Co4V2Si3Ge (Amm2)

This crystal was modelled from Co2ZrSi2 (I4/mmm) by replacing Zr by V, then replacing 25% of the Si by Ge in an ordered pattern.

Structure relaxed by r2SCAN in our DFT code. Relaxed separately: the hybrid HSE06 (our DFT code) and the machine-learned potential PET-OMat-S.

Computing times, on virtual CPUs of a shared AMD EPYC server
Method | k-points | One run
r2SCAN (our DFT code) | 7×7×7 | 3.5 min on 2 CPUs
r2SCAN (VASP) | 7×7×7 | not given
r2SCAN+rVV10 (our DFT code) | 7×7×7 | 2.4 min on 2 CPUs
HISS (our DFT code) | 7×7×7 | 7.4 min on 16 CPUs
HSE06 (our DFT code) | 7×7×7 | 3.8 min on 16 CPUs
PET-OMat-S | n/a | under 1 s on 1 CPU
PBEsol+DMFT (w2dynamics) | 8×6×8 | not given
One run is the wall time to compute the 10-atom cell from scratch, at fixed geometry with those k-points, plus any analysis of its bands, orbitals and charges, which differs between methods. DMFT's k-points and times are for primitive cells, which can have fewer atoms, and one run covers its bands and all the iterations of its loop.

r2SCAN tends to overstate a metal's moments. HSE06 tends to make a metal's bands too wide and its moments too large, so a GGA is often nearer to measurement. Bulk Co4V2Si3Ge was computed with parallel spins. At its relaxed geometry under PBEsol, one antiparallel start ends within 15 meV per magnetic atom, so the true order is left open. That test may not hold for r2SCAN, which finds much larger moments.

The crystal is orthorhombic, Amm2 (No. 38), with a = 5.146 Å, b = 5.138 Å, c = 9.729 Å. Its sites are Ge 2a (0, 0, 0.616); Si 2b (1/2, 0, 0.123), 2b (1/2, 0, 0.883), 2a (0, 0, 0.374); Co 8f (0.254, 0.250, 0.254); V 2a (0, 0, 0.996), 2b (1/2, 0, 0.493).

Method | Formation energy (eV/atom) | Spin moment per atom (μB) | Volume per atom (Å³) | Bulk modulus (GPa)
r2SCAN | −0.184 | 0.54 | 12.86 | n/a
HSE06 | −0.178 | 0.61 | 12.89 | n/a
PET-OMat-S | −0.259 | n/a | 12.80 | 181

It has no band gap in r2SCAN, and the states at the Fermi level are mainly Co d and V d. It has none in HISS or HSE06 either. The hybrid HISS in our DFT code disagrees on the spin moment per atom, giving 0.79 μB. Dynamical mean-field theory (PBEsol+DMFT in w2dynamics; U = 7.3 eV and J = 0.88 eV on Co d; U = 4.9 eV and J = 0.64 eV on V d) describes the paramagnet at 600 K. Such results depend on U and J. The paramagnet is a metal whose quasiparticles are damped, so its mass enhancement is rough. It has a mass enhancement of 2.2 and unscreened d moments of up to 1.4 μB.

At 0 K, PET-OMat-S finds no imaginary vibration in a supercell of 80 atoms. Its r2SCAN energy of mixing from Co2VSi2 and Co2VGe2 in the I4/mmm structure is −4 meV/atom.